Computed properties of RbNaLi2Se2 (P4mm)

RbNaLi2Se2 was derived from RbNaLi2S2 (P4mm) by replacing S by Se.

How was it computed?
VASP relaxed the cell in r2SCAN, with PBE PAW potentials (Li_sv, Na_pv, Se, Rb_sv), a 520 eV cutoff, Gaussian smearing of 0.02 eV. That geometry also served for the hybrid HSE06 (VASP).

Computing times, on virtual CPUs of a shared Intel Xeon server
Method | k-points | One run
r2SCAN (VASP) | 6×6×3 | not given
TASK (GPAW) | 6×6×3 | 43 s on 2 CPUs
r2SCAN+D3(BJ) (GPAW) | 6×6×3 | 79 s on 2 CPUs
HSE06 (VASP) | 3×3×2 | not given
HSE12 (VASP) | 3×3×2 | not given
One run is the wall time to compute the 6-atom cell from scratch, at fixed geometry with those k-points, plus any analysis of its bands, orbitals and charges, which differs between methods.

A mobility here is the drift mobility that phonons alone allow, with no impurities, defects or alloy disorder; a Hall mobility can be 0.6 to 2 times that. It is from the Boltzmann equation at the r2SCAN geometry, with bands fitted to a separate HSE06 run and spin–orbit coupling added. The phonons and couplings are PBEsol's, as the program for them takes no meta-GGA. The phonons are adjusted to match the speeds of sound and zone-centre vibrations of r2SCAN (VASP), and PBEsol's permittivity is lowered by a rule tuned to measured ones. In tests with r2SCAN the mobility was 0.7 to 1.2 times the highest measured one for the purest crystals (Si, Ge, GaAs and InP). Across 33 crystals this ratio was typically 1.3, as it was with PBEsol, and between 0.8 and 5 in four cases out of five. A change of under about 10% can be numerical.

What does the calculation predict?
Band gap (eV): r2SCAN gives 2.53, HSE06 gives 2.86
Formation energy (eV/atom): r2SCAN gives −1.354
Volume per atom (Å³): r2SCAN gives 24.72
Electron mobility at 300 K (mean over directions), in cm²/(V s): r2SCAN gives 69.2

In r2SCAN the gap is nearly direct; the valence edge is mainly Se p; the conduction edge is mainly Se s and Na s. TASK in the program GPAW disagrees on the band gap, giving 4.55 eV. PBEsol+SOC in the program GPAW disagrees on the band gap, giving 1.76 eV.

What is known of its stability?
At 0 K, r2SCAN finds no imaginary vibration at the zone centre.

Where are the atoms?
The crystal is tetragonal (P4mm). Its primitive cell in extended XYZ format, in Å:
6
Lattice="4.3339 0 0 0 4.3339 0 0 0 7.896" pbc="T T T"
Li 2.167 0 5.028
Li 0 2.167 5.028
Na 2.167 2.167 2.964
Se 0 0 3.444
Se 2.167 2.167 6.339
Rb 0 0 7.886